Relaxed structures: InAlN2

In InAlN2, a fraction x of the N atoms was replaced by As. Every composition used one cell of 16 atoms with 8 of these sites, and the atoms and the lattice relaxed.

InAlAsN (P3m1), unstable to distortion according to a learned potential, relaxed in PBEsol (VASP):
{"group": "P3m1", "cell": {"a": 3.559, "c": 26.336}, "sites": [["Al", "1a", 0, 0, 0.8825], ["Al", "1c", "2/3", "1/3", 0.2404], ["Al", "1c", "2/3", "1/3", 0.493], ["Al", "1c", "2/3", "1/3", 0.7456], ["As", "1c", "2/3", "1/3", 0.0831], ["As", "1c", "2/3", "1/3", 0.3364], ["As", "1c", "2/3", "1/3", 0.5887], ["As", "1c", "2/3", "1/3", 0.8388], ["In", "1a", 0, 0, 0.1423], ["In", "1a", 0, 0, 0.3945], ["In", "1a", 0, 0, 0.6459], ["In", "1c", "2/3", "1/3", 0.9809], ["N", "1a", 0, 0, 0.2267], ["N", "1a", 0, 0, 0.4789], ["N", "1a", 0, 0, 0.7287], ["N", "1a", 0, 0, 0.9536]]}

In2Al2As3N (P3m1), unstable to distortion according to a learned potential, relaxed in PBEsol (VASP):
{"group": "P3m1", "cell": {"a": 3.954, "c": 25.991}, "sites": [["Al", "1a", 0, 0, 0.27], ["Al", "1a", 0, 0, 0.4965], ["Al", "1a", 0, 0, 0.7689], ["Al", "1b", "1/3", "2/3", 0.854], ["As", "1a", 0, 0, 0.0912], ["As", "1a", 0, 0, 0.5911], ["As", "1b", "1/3", "2/3", 0.2351], ["As", "1b", "1/3", "2/3", 0.4647], ["As", "1b", "1/3", "2/3", 0.7347], ["As", "1b", "1/3", "2/3", 0.9484], ["In", "1a", 0, 0, 0.9911], ["In", "1b", "1/3", "2/3", 0.1349], ["In", "1b", "1/3", "2/3", 0.3629], ["In", "1b", "1/3", "2/3", 0.6338], ["N", "1a", 0, 0, 0.3421], ["N", "1a", 0, 0, 0.8406]]}

InAlAs2 (P3m1), relaxed in PBEsol (VASP):
{"group": "P3m1", "cell": {"a": 4.148, "c": 27.34}, "sites": [["Al", "1a", 0, 0, 0.252], ["Al", "1a", 0, 0, 0.5019], ["Al", "1a", 0, 0, 0.7521], ["Al", "1b", "1/3", "2/3", 0.8705], ["As", "1a", 0, 0, 0.0923], ["As", "1a", 0, 0, 0.342], ["As", "1a", 0, 0, 0.5919], ["As", "1a", 0, 0, 0.8426], ["As", "1b", "1/3", "2/3", 0.2247], ["As", "1b", "1/3", "2/3", 0.4746], ["As", "1b", "1/3", "2/3", 0.7245], ["As", "1b", "1/3", "2/3", 0.9604], ["In", "1a", 0, 0, 0.9963], ["In", "1b", "1/3", "2/3", 0.1281], ["In", "1b", "1/3", "2/3", 0.3781], ["In", "1b", "1/3", "2/3", 0.628]]}
